Relaxed structures: Bi2ScAlO6

Hydrostatic pressure was applied to Bi2ScAlO6. The atoms and the lattice relaxed at each pressure.

Bi2ScAlO6 (P4/mmm), unstable to distortion according to a learned potential, relaxed in r2SCAN (VASP):
{"group": "P4/mmm", "cell": {"a": 3.934, "c": 7.721}, "sites": [["Al", "1a", 0, 0, 0], ["Bi", "2h", 0.5, 0.5, 0.2406], ["O", "2e", 0, 0.5, 0.5], ["O", "2f", 0, 0.5, 0], ["O", "2g", 0, 0, 0.2328], ["Sc", "1b", 0, 0, 0.5]]}

Bi2ScAlO6 (P4/mmm), unstable to distortion according to a learned potential, relaxed in TPSS (VASP):
{"group": "P4/mmm", "cell": {"a": 3.942, "c": 7.723}, "sites": [["Al", "1a", 0, 0, 0], ["Bi", "2h", 0.5, 0.5, 0.2408], ["O", "2e", 0, 0.5, 0.5], ["O", "2f", 0, 0.5, 0], ["O", "2g", 0, 0, 0.2332], ["Sc", "1b", 0, 0, 0.5]]}

Bi2ScAlO6 (P4/mmm), at 4 GPa, relaxed in r2SCAN (VASP):
{"group": "P4/mmm", "cell": {"a": 3.906, "c": 7.67}, "sites": [["Al", "1a", 0, 0, 0], ["Bi", "2h", 0.5, 0.5, 0.241], ["O", "2e", 0, 0.5, 0.5], ["O", "2f", 0, 0.5, 0], ["O", "2g", 0, 0, 0.2331], ["Sc", "1b", 0, 0, 0.5]]}

Bi2ScAlO6 (P4/mmm), at 4 GPa, relaxed in TPSS (VASP):
{"group": "P4/mmm", "cell": {"a": 3.913, "c": 7.67}, "sites": [["Al", "1a", 0, 0, 0], ["Bi", "2h", 0.5, 0.5, 0.2412], ["O", "2e", 0, 0.5, 0.5], ["O", "2f", 0, 0.5, 0], ["O", "2g", 0, 0, 0.2334], ["Sc", "1b", 0, 0, 0.5]]}

Bi2ScAlO6 (P4/mmm), at 8 GPa, relaxed in r2SCAN (VASP):
{"group": "P4/mmm", "cell": {"a": 3.881, "c": 7.623}, "sites": [["Al", "1a", 0, 0, 0], ["Bi", "2h", 0.5, 0.5, 0.2414], ["O", "2e", 0, 0.5, 0.5], ["O", "2f", 0, 0.5, 0], ["O", "2g", 0, 0, 0.2333], ["Sc", "1b", 0, 0, 0.5]]}

Bi2ScAlO6 (P4/mmm), at 8 GPa, relaxed in TPSS (VASP):
{"group": "P4/mmm", "cell": {"a": 3.886, "c": 7.622}, "sites": [["Al", "1a", 0, 0, 0], ["Bi", "2h", 0.5, 0.5, 0.2416], ["O", "2e", 0, 0.5, 0.5], ["O", "2f", 0, 0.5, 0], ["O", "2g", 0, 0, 0.2336], ["Sc", "1b", 0, 0, 0.5]]}

Bi2ScAlO6 (P4/mmm), at 16 GPa, relaxed in r2SCAN (VASP):
{"group": "P4/mmm", "cell": {"a": 3.836, "c": 7.54}, "sites": [["Al", "1a", 0, 0, 0], ["Bi", "2h", 0.5, 0.5, 0.242], ["O", "2e", 0, 0.5, 0.5], ["O", "2f", 0, 0.5, 0], ["O", "2g", 0, 0, 0.2337], ["Sc", "1b", 0, 0, 0.5]]}

Bi2ScAlO6 (P4/mmm), at 16 GPa, relaxed in PBE (VASP):
{"group": "P4/mmm", "cell": {"a": 3.859, "c": 7.583}, "sites": [["Al", "1a", 0, 0, 0], ["Bi", "2h", 0.5, 0.5, 0.2422], ["O", "2e", 0, 0.5, 0.5], ["O", "2f", 0, 0.5, 0], ["O", "2g", 0, 0, 0.2341], ["Sc", "1b", 0, 0, 0.5]]}

Bi2ScAlO6 (P4/mmm), at 16 GPa, relaxed in TPSS (VASP):
{"group": "P4/mmm", "cell": {"a": 3.84, "c": 7.536}, "sites": [["Al", "1a", 0, 0, 0], ["Bi", "2h", 0.5, 0.5, 0.2422], ["O", "2e", 0, 0.5, 0.5], ["O", "2f", 0, 0.5, 0], ["O", "2g", 0, 0, 0.234], ["Sc", "1b", 0, 0, 0.5]]}
